Relaxed structures: Nb2WRu4Co

In Nb2WRu4Co, every Nb atom was replaced by Ti, Mo or Ta. Each began in the structure of Nb2WRu4Co, and the atoms and the lattice relaxed within its symmetry.

Nb2WRu4Co (C2/m), relaxed in PBEsol (Quantum ESPRESSO):
{"group": "C2/m", "cell": {"a": 7.522, "b": 7.779, "c": 5.396, "beta": 133.98}, "sites": [["Co", "2a", 0, 0, 0], ["Nb", "4e", 0.25, 0.25, 0], ["Ru", "2b", 0, 0.5, 0], ["Ru", "2c", 0, 0, 0.5], ["Ru", "4f", 0.25, 0.25, 0.5], ["W", "2d", 0, 0.5, 0.5]]}

Nb2WRu4Co (C2/m), relaxed in vdW-DF3-opt1 (Quantum ESPRESSO):
{"group": "C2/m", "cell": {"a": 7.541, "b": 7.805, "c": 5.413, "beta": 133.94}, "sites": [["Co", "2a", 0, 0, 0], ["Nb", "4e", 0.25, 0.25, 0], ["Ru", "2b", 0, 0.5, 0], ["Ru", "2c", 0, 0, 0.5], ["Ru", "4f", 0.25, 0.25, 0.5], ["W", "2d", 0, 0.5, 0.5]]}

Ti2WRu4Co (C2/m), unstable to distortion according to a learned potential, relaxed in PBEsol (Quantum ESPRESSO):
{"group": "C2/m", "cell": {"a": 6.945, "b": 8.0, "c": 5.237, "beta": 130.9}, "sites": [["Co", "2a", 0, 0, 0], ["Ru", "2b", 0, 0.5, 0], ["Ru", "2c", 0, 0, 0.5], ["Ru", "4f", 0.25, 0.25, 0.5], ["Ti", "4e", 0.25, 0.25, 0], ["W", "2d", 0, 0.5, 0.5]]}

Mo2WRu4Co (C2/m), relaxed in PBEsol (Quantum ESPRESSO):
{"group": "C2/m", "cell": {"a": 7.527, "b": 7.653, "c": 5.347, "beta": 134.59}, "sites": [["Co", "2a", 0, 0, 0], ["Mo", "4e", 0.25, 0.25, 0], ["Ru", "2b", 0, 0.5, 0], ["Ru", "2c", 0, 0, 0.5], ["Ru", "4f", 0.25, 0.25, 0.5], ["W", "2d", 0, 0.5, 0.5]]}

Ta2WRu4Co (C2/m), relaxed in PBEsol (Quantum ESPRESSO):
{"group": "C2/m", "cell": {"a": 7.507, "b": 7.797, "c": 5.397, "beta": 133.83}, "sites": [["Co", "2a", 0, 0, 0], ["Ru", "2b", 0, 0.5, 0], ["Ru", "2c", 0, 0, 0.5], ["Ru", "4f", 0.25, 0.25, 0.5], ["Ta", "4e", 0.25, 0.25, 0], ["W", "2d", 0, 0.5, 0.5]]}

Ta2WRu4Co (C2/m), relaxed in vdW-DF3-opt1 (Quantum ESPRESSO):
{"group": "C2/m", "cell": {"a": 7.525, "b": 7.82, "c": 5.412, "beta": 133.82}, "sites": [["Co", "2a", 0, 0, 0], ["Ru", "2b", 0, 0.5, 0], ["Ru", "2c", 0, 0, 0.5], ["Ru", "4f", 0.25, 0.25, 0.5], ["Ta", "4e", 0.25, 0.25, 0], ["W", "2d", 0, 0.5, 0.5]]}

Mo2WRu4Co (C2/m), held on the lattice of Nb2WRu4Co, spin-polarized, relaxed in r2SCAN (VASP):
{"group": "C2/m", "cell": {"a": 7.535, "b": 7.852, "c": 5.422, "beta": 133.75}, "sites": [["Co", "2a", 0, 0, 0], ["Mo", "4e", 0.25, 0.25, 0], ["Ru", "2b", 0, 0.5, 0], ["Ru", "2c", 0, 0, 0.5], ["Ru", "4f", 0.25, 0.25, 0.5], ["W", "2d", 0, 0.5, 0.5]]}

Mo2WRu4Co (C2/m), held on the lattice of Nb2WRu4Co, spin-polarized, relaxed in PBEsol (Quantum ESPRESSO):
{"group": "C2/m", "cell": {"a": 7.522, "b": 7.779, "c": 5.396, "beta": 133.98}, "sites": [["Co", "2a", 0, 0, 0], ["Mo", "4e", 0.25, 0.25, 0], ["Ru", "2b", 0, 0.5, 0], ["Ru", "2c", 0, 0, 0.5], ["Ru", "4f", 0.25, 0.25, 0.5], ["W", "2d", 0, 0.5, 0.5]]}
